Crystal record: ZrSnTe4 (P2/m)

The starting structure is that of ZrSe2 (P-3m1), with Se replaced by Te and half of the Zr replaced by Sn in one ordered arrangement.

The geometry is from r2SCAN+D3(BJ) (our DFT code, 500 eV cutoff) under symmetry constraints. Single-point runs followed with the hybrid HSE06+D3(BJ) (our DFT code) and the hybrid HISS (our DFT code). Values from rVV10 (our DFT code) follow a separate relaxation.

Computing times, on virtual CPUs of a shared Intel Xeon server
Method | k-points | One run
r2SCAN+D3(BJ) (our DFT code) | 6×10×5 | 1.7 min on 6 CPUs
r2SCAN+D3(BJ) (VASP) | 6×10×5 | not given
rVV10 (our DFT code) | 6×10×5 | 94 s on 4 CPUs
rMS-RPBEl (VASP) | 6×10×5 | not given
r2SCAN+D3(BJ)-ATM (our DFT code) | 6×10×5 | 1.9 min on 2 CPUs
HSE06+D3(BJ) (our DFT code) | 6×10×5 | 11 min on 16 CPUs
HISS (our DFT code) | 6×10×5 | 14 min on 16 CPUs
One run is the wall time to compute the 6-atom cell from scratch, at fixed geometry with those k-points, plus any analysis of its bands, orbitals and charges, which differs between methods.

HSE06+D3(BJ) tends to make a metal's bands too wide and its moments too large, so a GGA is often nearer to measurement. HISS tends to make a metal's bands too wide and its moments too large, so a GGA is often nearer to measurement. HISS is a doubly range-separated hybrid on PBE, with exact exchange only at middle range. The density of states is a broadened average over interpolated bands, and can be 20% or more from the value at the Fermi level itself.

The crystal is monoclinic (P2/m). Its primitive cell in extended XYZ format, in Å:
6
Lattice="6.6796 0 -0.0173 0 3.9796 0 -0.0218 0 7.3001" pbc="T T T"
Zr -0.011 1.99 3.65
Sn 0 0 0
Te 4.92 0 2.449
Te 1.721 1.99 1.298
Te 4.937 1.99 5.985
Te 1.738 0 4.834

Property | r2SCAN+D3(BJ) | HSE06+D3(BJ) | rVV10 | HISS
Formation energy (eV/atom) | −0.563 | n/a | −0.432 | n/a
Volume per atom (Å³) | 32.34 | n/a | 33.14 | n/a
Density of states at E_F (states/eV per atom) | 0.34 | 0.26 | 0.56 | 0.24

It has no band gap in r2SCAN+D3(BJ), and the states at the Fermi level are mainly Te p. It has none in HSE06+D3(BJ) or HISS either. With 8×13×7 k-points in place of 6×10×5, r2SCAN+D3(BJ) gives a density of states at E_F of 0.38 states/eV per atom.